Crystal record: W2N3Cl3 (Pm)

This crystal was derived from U2N3I3 (Pm; itself made from US3 by substitution) by replacing U by W, then replacing I by Cl.

How was it computed?
Our DFT code relaxed the cell in r2SCAN+rVV10, with our DFT code's soft PAW datasets, plane waves to 500 eV, Gaussian smearing of 0.1 eV. That geometry also served for the hybrid HSE06 (our DFT code).

Computing times, on virtual CPUs of a shared AMD EPYC server
Method | k-points | One run
r2SCAN+rVV10 (our DFT code) | 8×13×4 | 2.8 min on 1 CPU
r2SCAN+rVV10 (VASP) | 8×13×4 | not given
OFR2 (VASP) | 8×13×4 | not given
HSE06 (our DFT code) | 8×12×4 | 68 s on 8 CPUs
One run is the wall time to compute the 8-atom cell from scratch, at fixed geometry with those k-points, plus any analysis of its bands, orbitals and charges, which differs between methods.

An atom moved by 1.1 Å as the cell relaxed, so its bonds may not be those that it was built with. The cell's proportions changed by 49% as it relaxed. A machine-learned potential finds that this structure, once disturbed, distorts and gains at least 141 meV per atom. Spin-orbit coupling is left out of the properties listed below, though the crystal holds W.

Where are the atoms?
data_W2N3Cl3
_symmetry_space_group_name_H-M 'Pm'
_symmetry_Int_Tables_number 6
_cell_length_a 5.042
_cell_length_b 3.1
_cell_length_c 8.589
_cell_angle_alpha 90
_cell_angle_beta 93.02
_cell_angle_gamma 90
loop_
_atom_site_label
_atom_site_fract_x
_atom_site_fract_y
_atom_site_fract_z
N1 0.9918 0 0.83
N2 0.4583 0.5 0.9122
N3 0.8722 0.5 0.0951
Cl1 0.95 0.5 0.511
Cl2 0.4581 0 0.6212
Cl3 0.416 0 0.2333
W1 0.1684 0.5 0.7617
W2 0.6853 0 0.0355

What is known of its stability?
At 0 K, rVV10 in our DFT code finds it unstable, with imaginary vibration at the zone centre (down to 102i cm⁻¹).

What does the calculation predict?
Band gap (eV): r2SCAN+rVV10 gives 0.74, HSE06 gives 1.28
Formation energy (eV/atom): r2SCAN+rVV10 gives −0.545
Volume per atom (Å³): r2SCAN+rVV10 gives 16.76

In r2SCAN+rVV10 the gap is indirect; the valence edge is mainly Cl p; the conduction edge is mainly W d.